Magnetic moments of Cs2MnW3O12 (R-3m)

The starting structure is that of Cs2TiW3O12 (R-3m), with Ti replaced by Mn.

Method
VASP relaxed the atoms and the lattice in PBE+U, with PBE PAW potentials (O, Mn_pv, Cs_sv, W_sv), a 520 eV cutoff, Gaussian smearing of 0.05 eV, U = 3.9 eV on Mn d, U = 6.2 eV on W d and 4×4×4 k-points along the computed cell's own vectors. r2SCAN was run once at that geometry, with no U, from the same starting spins. The spins are collinear and spin–orbit coupling is left out, so no moment has an orbital part. An atom's moment is the part within a sphere round it, so the atoms' moments needn't add up to the cell's. In a test, such moments on V to Ni lay typically 0.2 to 0.4 μB from measured ordered moments.

Computing times, on virtual CPUs of a shared Intel Xeon server
Method | k-points | Work | Runs | Total CPU time
PBE+U (VASP) | 4×4×4 | 1 cell of 18 atoms, relaxed | 2 | 14 min
r2SCAN (VASP) | 4×4×4 | 1 cell of 18 atoms, fixed geometry | 1 | 24 min
A total includes any relaxation, mostly from another method's geometry, and further runs for band edges, spin states, other properties or references, whose cells and meshes can differ.

The PBE+U formation energy is against the pure elements, each relaxed by the same method but with no U on Mn or W. It includes the fitted corrections of Wang et al. (2021) that the Materials Project uses: −0.687 eV for each O, −1.668 eV for each Mn and −4.438 eV for each W. In a test on known compounds, such values lay typically 0.05 eV per atom from measured enthalpies, and over 0.18 in one case of ten. It doesn't show whether the crystal is stable against other compounds.

Structure
The crystal is trigonal, R-3m (No. 166, hexagonal axes), with a = 7.377 Å, c = 17.568 Å. These and the sites are of the conventional cell, and the computed one has 18 atoms.

Element | Site | Position | Spin moment in PBE+U (μB) | Spin moment in r2SCAN (μB)
O | 18h | 0.1240, 0.2479, 0.1909 | 0.00 | 0.01
O | 18h | 0.2435, 0.1217, 0.0635 | −0.02 | 0.01
Mn | 3a | 0, 0, 0 | 3.01 | 2.79
Cs | 6c | 0, 0, 0.3702 | 0.00 | 0.00
W | 9d | 0, 1/2, 1/2 | 0.01 | 0.00

Results
Property | Method and value
Net spin moment of the 18-atom cell | PBE+U gives 3.00 μB, r2SCAN gives 3.00 μB
Formation energy | PBE+U gives −2.234 eV/atom
Volume | PBE+U gives 15.33 Å³ per atom

In PBE+U the state given has parallel spins, and a gap at the computed k-points. Its spins started with sizes of 5 μB on Mn and 0.6 μB on W. The crystal was relaxed from a start with parallel spins. No other order was tried, so the true one is left open. The relaxation kept the symmetry of the atoms and their starting spins. Any distortions of under 0.02 Å were then averaged out.